Relaxed structures: Sc2Cu2Zn

In Sc2Cu2Zn, one Zn atom in 6 was replaced by Ag or In. All runs used one cell of 30 atoms, in which the atoms and the lattice relaxed.

Sc2Cu2Zn (P4/mbm), relaxed in r2SCAN (VASP):
{"group": "P4/mbm", "cell": {"a": 7.037, "c": 3.406}, "sites": [["Cu", "4h", 0.1248, 0.3752, 0.5], ["Sc", "4g", 0.1733, 0.6733, 0], ["Zn", "2b", 0, 0, 0.5]]}

Sc2Cu2Zn (P4/mbm), relaxed in PBEsol (VASP):
{"group": "P4/mbm", "cell": {"a": 6.976, "c": 3.375}, "sites": [["Cu", "4h", 0.125, 0.375, 0.5], ["Sc", "4g", 0.1734, 0.6734, 0], ["Zn", "2b", 0, 0, 0.5]]}

Ag substituting for Zn in Sc2Cu2Zn (P4/mbm), 1 in 6, relaxed in r2SCAN (VASP):
{"group": "P4/m", "cell": {"a": 7.067, "c": 10.186}, "sites": [["Ag", "1a", 0, 0, 0], ["Cu", "4j", 0.119, 0.3698, 0], ["Cu", "8l", 0.1155, 0.3642, 0.3336], ["Sc", "4k", 0.1828, 0.661, 0.5], ["Sc", "8l", 0.1833, 0.6606, 0.1674], ["Zn", "1c", 0.5, 0.5, 0], ["Zn", "2g", 0, 0, 0.3336], ["Zn", "2h", 0.5, 0.5, 0.3345]]}

Ag substituting for Zn in Sc2Cu2Zn (P4/mbm), 1 in 6, relaxed in PBEsol (VASP):
{"group": "P4/m", "cell": {"a": 7.01, "c": 10.076}, "sites": [["Ag", "1a", 0, 0, 0], ["Cu", "4j", 0.1195, 0.3702, 0], ["Cu", "8l", 0.1167, 0.3659, 0.3337], ["Sc", "4k", 0.1823, 0.6626, 0.5], ["Sc", "8l", 0.183, 0.6621, 0.1672], ["Zn", "1c", 0.5, 0.5, 0], ["Zn", "2g", 0, 0, 0.3327], ["Zn", "2h", 0.5, 0.5, 0.3338]]}

In substituting for Zn in Sc2Cu2Zn (P4/mbm), 1 in 6, relaxed in r2SCAN (VASP):
{"group": "P4/m", "cell": {"a": 7.074, "c": 10.227}, "sites": [["Cu", "4j", 0.1233, 0.3755, 0], ["Cu", "8l", 0.1195, 0.3696, 0.3352], ["In", "1a", 0, 0, 0], ["Sc", "4k", 0.1786, 0.6664, 0.5], ["Sc", "8l", 0.1803, 0.6643, 0.1693], ["Zn", "1c", 0.5, 0.5, 0], ["Zn", "2g", 0, 0, 0.3269], ["Zn", "2h", 0.5, 0.5, 0.3345]]}

In substituting for Zn in Sc2Cu2Zn (P4/mbm), 1 in 6, relaxed in PBEsol (VASP):
{"group": "P4/m", "cell": {"a": 7.014, "c": 10.132}, "sites": [["Cu", "4j", 0.1245, 0.3762, 0], ["Cu", "8l", 0.1206, 0.3704, 0.3349], ["In", "1a", 0, 0, 0], ["Sc", "4k", 0.1774, 0.668, 0.5], ["Sc", "8l", 0.1796, 0.6652, 0.1692], ["Zn", "1c", 0.5, 0.5, 0], ["Zn", "2g", 0, 0, 0.3275], ["Zn", "2h", 0.5, 0.5, 0.3345]]}
